Relaxed structures: TaPd3

In TaPd3, every Pd atom was replaced by Cu, Ag or Au. Each began in the structure of TaPd3, and the atoms and the lattice relaxed within its symmetry.

TaPd3 (I4/mmm), relaxed in mBEEF (VASP):
{"group": "I4/mmm", "cell": {"a": 3.868, "c": 7.949}, "sites": [["Pd", "2b", 0, 0, 0.5], ["Pd", "4d", 0, 0.5, 0.25], ["Ta", "2a", 0, 0, 0]]}

TaPd3 (I4/mmm), relaxed in r2SCAN+SOC (our DFT code):
{"group": "I4/mmm", "cell": {"a": 3.897, "c": 8.002}, "sites": [["Pd", "2b", 0, 0, 0.5], ["Pd", "4d", 0, 0.5, 0.25], ["Ta", "2a", 0, 0, 0]]}

TaPd3 (I4/mmm), relaxed in HSE06 (our DFT code):
{"group": "I4/mmm", "cell": {"a": 3.885, "c": 8.002}, "sites": [["Pd", "2b", 0, 0, 0.5], ["Pd", "4d", 0, 0.5, 0.25], ["Ta", "2a", 0, 0, 0]]}

TaCu3 (Fm-3m), relaxed in mBEEF (VASP):
{"group": "Fm-3m", "cell": {"a": 5.894}, "sites": [["Cu", "4b", 0, 0, 0.5], ["Cu", "8c", 0.25, 0.25, 0.25], ["Ta", "4a", 0, 0, 0]]}

TaCu3 (Fm-3m), relaxed in r2SCAN+SOC (our DFT code):
{"group": "Fm-3m", "cell": {"a": 5.926}, "sites": [["Cu", "4b", 0, 0, 0.5], ["Cu", "8c", 0.25, 0.25, 0.25], ["Ta", "4a", 0, 0, 0]]}

TaCu3 (Fm-3m), relaxed in HSE06 (our DFT code):
{"group": "Fm-3m", "cell": {"a": 5.96}, "sites": [["Cu", "4b", 0, 0, 0.5], ["Cu", "8c", 0.25, 0.25, 0.25], ["Ta", "4a", 0, 0, 0]]}

TaAg3 (Fm-3m), relaxed in r2SCAN (our DFT code):
{"group": "Fm-3m", "cell": {"a": 6.486}, "sites": [["Ag", "4b", 0, 0, 0.5], ["Ag", "8c", 0.25, 0.25, 0.25], ["Ta", "4a", 0, 0, 0]]}

TaAg3 (Fm-3m), relaxed in PBEsol (our DFT code):
{"group": "Fm-3m", "cell": {"a": 6.438}, "sites": [["Ag", "4b", 0, 0, 0.5], ["Ag", "8c", 0.25, 0.25, 0.25], ["Ta", "4a", 0, 0, 0]]}

TaAg3 (Fm-3m), relaxed in mBEEF (VASP):
{"group": "Fm-3m", "cell": {"a": 6.458}, "sites": [["Ag", "4b", 0, 0, 0.5], ["Ag", "8c", 0.25, 0.25, 0.25], ["Ta", "4a", 0, 0, 0]]}

TaAg3 (started in Fm-3m), relaxed in r2SCAN+SOC (our DFT code):
{"group": "I4/mmm", "cell": {"a": 4.589, "c": 6.488}, "sites": [["Ag", "2b", 0, 0, 0.5], ["Ag", "4d", 0, 0.5, 0.25], ["Ta", "2a", 0, 0, 0]]}

TaAg3 (started in Fm-3m), relaxed in HSE06 (our DFT code):
{"group": "I4/mmm", "cell": {"a": 4.595, "c": 6.502}, "sites": [["Ag", "2b", 0, 0, 0.5], ["Ag", "4d", 0, 0.5, 0.25], ["Ta", "2a", 0, 0, 0]]}

TaAu3 (I4/mmm), unstable to distortion according to a learned potential, relaxed in r2SCAN (our DFT code):
{"group": "I4/mmm", "cell": {"a": 4.305, "c": 7.443}, "sites": [["Au", "2b", 0, 0, 0.5], ["Au", "4d", 0, 0.5, 0.25], ["Ta", "2a", 0, 0, 0]]}

TaAu3 (I4/mmm), unstable to distortion according to a learned potential, relaxed in PBEsol (our DFT code):
{"group": "I4/mmm", "cell": {"a": 4.28, "c": 7.383}, "sites": [["Au", "2b", 0, 0, 0.5], ["Au", "4d", 0, 0.5, 0.25], ["Ta", "2a", 0, 0, 0]]}

TaAu3 (I4/mmm), unstable to distortion according to a learned potential, relaxed in mBEEF (VASP):
{"group": "I4/mmm", "cell": {"a": 4.244, "c": 7.397}, "sites": [["Au", "2b", 0, 0, 0.5], ["Au", "4d", 0, 0.5, 0.25], ["Ta", "2a", 0, 0, 0]]}

TaAu3 (I4/mmm), unstable to distortion according to a learned potential, relaxed in r2SCAN+SOC (our DFT code):
{"group": "I4/mmm", "cell": {"a": 4.291, "c": 7.448}, "sites": [["Au", "2b", 0, 0, 0.5], ["Au", "4d", 0, 0.5, 0.25], ["Ta", "2a", 0, 0, 0]]}

TaAu3 (I4/mmm), unstable to distortion according to a learned potential, relaxed in HSE06 (our DFT code):
{"group": "I4/mmm", "cell": {"a": 4.335, "c": 7.32}, "sites": [["Au", "2b", 0, 0, 0.5], ["Au", "4d", 0, 0.5, 0.25], ["Ta", "2a", 0, 0, 0]]}

TaAg3 (I4/mmm), held on the lattice of TaPd3, relaxed in r2SCAN (our DFT code):
{"group": "I4/mmm", "cell": {"a": 3.895, "c": 8.004}, "sites": [["Ag", "2b", 0, 0, 0.5], ["Ag", "4d", 0, 0.5, 0.25], ["Ta", "2a", 0, 0, 0]]}

TaAg3 (I4/mmm), held on the lattice of TaPd3, relaxed in PBEsol (our DFT code):
{"group": "I4/mmm", "cell": {"a": 3.875, "c": 7.954}, "sites": [["Ag", "2b", 0, 0, 0.5], ["Ag", "4d", 0, 0.5, 0.25], ["Ta", "2a", 0, 0, 0]]}

TaAg3 (I4/mmm), held on the lattice of TaPd3, relaxed in mBEEF (VASP):
{"group": "I4/mmm", "cell": {"a": 3.869, "c": 7.95}, "sites": [["Ag", "2b", 0, 0, 0.5], ["Ag", "4d", 0, 0.5, 0.25], ["Ta", "2a", 0, 0, 0]]}

TaAg3 (I4/mmm), held on the lattice of TaPd3, relaxed in r2SCAN+SOC (our DFT code):
{"group": "I4/mmm", "cell": {"a": 3.897, "c": 8.002}, "sites": [["Ag", "2b", 0, 0, 0.5], ["Ag", "4d", 0, 0.5, 0.25], ["Ta", "2a", 0, 0, 0]]}

TaAg3 (I4/mmm), held on the lattice of TaPd3, relaxed in HSE06 (our DFT code):
{"group": "I4/mmm", "cell": {"a": 3.885, "c": 8.002}, "sites": [["Ag", "2b", 0, 0, 0.5], ["Ag", "4d", 0, 0.5, 0.25], ["Ta", "2a", 0, 0, 0]]}
